MoNi9Sb2 (P4/mmm)

The starting structure is a calculated one from the Alexandria database (agm005865112).

Method
Structure relaxed by r2SCAN in the program VASP. Relaxed separately: PBEsol (VASP) and the machine-learned potential MACE-MPA-0.

Computing times, on virtual CPUs of a shared AMD EPYC server
Method | k-points | One run
r2SCAN (VASP) | 9×9×3 | not given
r2SCAN (GPAW) | 9×9×3 | 8.1 min on 8 CPUs
PBEsol (VASP) | 9×9×3 | not given
MS2 (VASP) | 9×9×3 | not given
v2-sregTM (VASP) | 9×9×3 | not given
MACE-MPA-0 | n/a | under 1 s on 1 CPU
One run is the wall time to compute the 12-atom cell from scratch, at fixed geometry with those k-points, plus any analysis of its bands, orbitals and charges, which differs between methods.

The properties listed below are for a state with no moment on Ni. The density of states is a broadened average over interpolated bands, and can be 20% or more from the value at the Fermi level itself.

Structure
Tetragonal, P4/mmm (No. 123), with a = 3.657 Å, c = 11.036 Å
Ni 1c (1/2, 1/2, 0), 2e (0, 1/2, 1/2), 2h (1/2, 1/2, 0.3280), 4i (0, 1/2, 0.1566)
Mo 1a (0, 0, 0)
Sb 2g (0, 0, 0.3325)

Stability
At 0 K, MACE-MPA-0 finds no imaginary vibration in a supercell of 48 atoms.

Properties
Method | Formation energy (eV/atom) | Volume per atom (Å³) | Bulk modulus (GPa) | Density of states within 0.4 eV of E_F (states/eV per atom)
r2SCAN | −0.047 | 12.30 | n/a | 0.92
PBEsol | −0.121 | 12.16 | n/a | 0.95
MACE-MPA-0 | −0.084 | 12.66 | 169 | n/a

It has no band gap in r2SCAN, and the states at the Fermi level are mainly Ni d.